Crystal record: La2Ag4Zn3In (Amm2)

This crystal was derived from LaAg2Zn2 (I4/mmm) by replacing 25% of the Zn by In in an ordered pattern.

Method
PBEsol: plane-wave DFT, gave the structure
HSE06: hybrid DFT, relaxed for itself
PET-OMAD-S: machine-learned potential, relaxed for itself

Computing times, on virtual CPUs of a shared AMD EPYC server
Method | k-points | One run
PBEsol | 8×8×8 | 2.3 min on 1 CPU
r2SCAN | 8×8×8 | 77 s on 2 CPUs
HSE06 | 8×8×8 | 78 s on 16 CPUs
PET-OMAD-S | n/a | under 1 s on 1 CPU
One run is the wall time to compute the 10-atom cell from scratch, at fixed geometry with those k-points, plus any analysis of its bands, orbitals and charges, which differs between methods.

The cell's proportions changed by 31% as it relaxed. A machine-learned potential finds that this structure, once disturbed, distorts and gains at least 18 meV per atom. HSE06 tends to make a metal's bands too wide and its moments too large, so a GGA is often nearer to measurement. The density of states is a broadened average over interpolated bands, and can be 20% or more from the value at the Fermi level itself.

Structure
data_La2Ag4Zn3In
_symmetry_space_group_name_H-M 'Amm2'
_symmetry_Int_Tables_number 38
_cell_length_a 6.534
_cell_length_b 6.788
_cell_length_c 9.548
_cell_angle_alpha 90
_cell_angle_beta 90
_cell_angle_gamma 90
loop_
_atom_site_label
_atom_site_fract_x
_atom_site_fract_y
_atom_site_fract_z
In1 0 0 0.6339
Zn1 0.5 0 0.1123
Zn2 0.5 0 0.8633
Zn3 0 0 0.3651
Ag1 0.2666 0.2321 0.2544
La1 0 0 0.0018
La2 0.5 0 0.5061

Properties
Property | PBEsol | HSE06 | PET-OMAD-S
Formation energy (eV/atom) | −0.248 | −0.280 | −0.233
Volume per atom (Å³) | 21.17 | 22.36 | 21.25
Density of states within 0.4 eV of E_F (states/eV per atom) | 0.66 | 0.52 | n/a

It has no band gap in PBEsol. It has none in HSE06 either.

Stability
At 0 K, PBEsol finds no imaginary vibration at the zone centre, though PET-OMAD-S finds it unstable against strain.